Crystal record: CaZn2Bi2 (P-3m1)

The starting structure is a calculated one from the Open Quantum Materials Database.

How was it computed?
r2SCAN: meta-GGA DFT (our DFT code), gave the structure
PBEsol: plane-wave DFT (our DFT code), relaxed for itself
SevenNet-l3i5: machine-learned potential, relaxed for itself

Computing times, on virtual CPUs of a shared AMD EPYC server
Method | k-points | One run
r2SCAN (our DFT code) | 9×9×5 | 33 s on 1 CPU
r2SCAN (GPAW) | 9×9×5 | not given
PBEsol (our DFT code) | 9×9×5 | 19 s on 1 CPU
r2SCAN+SOC (our DFT code) | 9×9×5 | 56 s on 1 CPU
HSE06 (our DFT code) | 9×9×5 | 50 s on 6 CPUs
SevenNet-l3i5 | n/a | under 1 s on 1 CPU
One run is the wall time to compute the 5-atom cell from scratch, at fixed geometry with those k-points, plus any analysis of its bands, orbitals and charges, which differs between methods.

The density of states is a broadened average over interpolated bands, and can be 20% or more from the value at the Fermi level itself.

Where are the atoms?
{"space_group": "P-3m1 (No. 164)", "abc_angstrom": [4.564, 4.564, 7.592], "angles": [90, 90, 120], "sites": [["Ca", "1a", 0, 0, 0], ["Zn", "2d", 0.3333, 0.6667, 0.3714], ["Bi", "2d", 0.6667, 0.3333, 0.2543]]}

What does the calculation predict?
Property | r2SCAN | PBEsol | SevenNet-l3i5
Formation energy (eV/atom) | −0.362 | −0.264 | −0.274
Volume per atom (Å³) | 27.40 | 26.68 | 28.41
Bulk modulus (GPa) | n/a | n/a | 33
Density of states at E_F (states/eV per atom) | 0.04 | 0.08 | n/a
Highest phonon at Γ (cm⁻¹) | n/a | 170 | 120

It has no band gap in r2SCAN, and the states at the Fermi level are mainly Bi p. It has none in HSE06 either.

What is known of its stability?
At 0 K, PBEsol finds it unstable against strain.